Computed properties of InGaBi2S2 (Cm)

InGaBi2S2 was modelled from InBiS (C2/m) by replacing 50% of the In by Ga in an ordered pattern.

How was it computed?
We optimised the atoms and lattice with plane-wave r2SCAN+D3(BJ) in our DFT code, keeping the symmetry. For comparison we relaxed it with the hybrid HSE06+D3(BJ) (our DFT code) and rVV10 (our DFT code).

Computing times, on virtual CPUs of a shared AMD EPYC server
Method | k-points | One run
r2SCAN+D3(BJ) (our DFT code) | 7×7×4 | 83 s on 1 CPU
rVV10 (our DFT code) | 7×7×4 | 57 s on 1 CPU
r2SCAN+D4 (VASP) | 7×7×4 | not given
HSEsol+SOC (our DFT code) | 4×4×2 | 3.9 min on 2 CPUs
HSE06+D3(BJ) (our DFT code) | 4×4×2 | 67 s on 1 CPU
One run is the wall time to compute the 6-atom cell from scratch, at fixed geometry with those k-points, plus any analysis of its bands, orbitals and charges, which differs between methods. Semilocal runs correct the energies, forces and stresses of HSE06+D3(BJ) (our DFT code) for a coarse k-mesh, and a single run's time leaves them out.

Spin-orbit coupling is left out of the properties listed below, though the crystal holds Bi. The formation energy's elemental references include the S8 molecule. HSE06+D3(BJ) (our DFT code): In tests on layered crystals, this functional made a layer's own lattice about 1% too small, and put the layers about 3% too close. The HSE06+D3(BJ) k-mesh is coarse, which can put its gap about 0.05 eV off. A review of the runs doubts the band gap from BEEF-vdW (VASP), as a threshold in the analysis may have set a very small gap to zero, or decided whether a gap counts as direct.

Where are the atoms?
The crystal is monoclinic (Cm). Its primitive cell in fractional coordinates:
a, b, c = 6.405, 6.405, 7.701 Å; α, β, γ = 111.96°, 111.96°, 36.18°
S 0.6199 0.6199 0.8758
S 0.386 0.386 0.0938
Ga 0.8197 0.8197 0.9007
In 0.1756 0.1756 0.1035
Bi 0.8495 0.8495 0.5722
Bi 0.1492 0.1492 0.454

What is known of its stability?
At 0 K, r2SCAN+D3(BJ) finds no imaginary vibration at the zone centre, though the machine-learned potential SevenNet-0+D3(BJ) finds almost no stiffness against one strain.

What does the calculation predict?
Property | Method and value
Band gap (eV) | r2SCAN+D3(BJ) gives 0.65, HSE06+D3(BJ) gives 0.76, rVV10 gives 0.13
Formation energy (eV/atom) | r2SCAN+D3(BJ) gives −0.461, HSE06+D3(BJ) gives −0.440, rVV10 gives −0.379
Volume per atom (Å³) | r2SCAN+D3(BJ) gives 28.58, HSE06+D3(BJ) gives 26.43, rVV10 gives 29.34
Bulk modulus (GPa) | HSE06+D3(BJ) gives 26, rVV10 gives 22

In r2SCAN+D3(BJ) the gap is nearly direct; the valence edge is mainly Bi p. BEEF-vdW in the program VASP disagrees on the volume per atom, giving 31.87 Å³.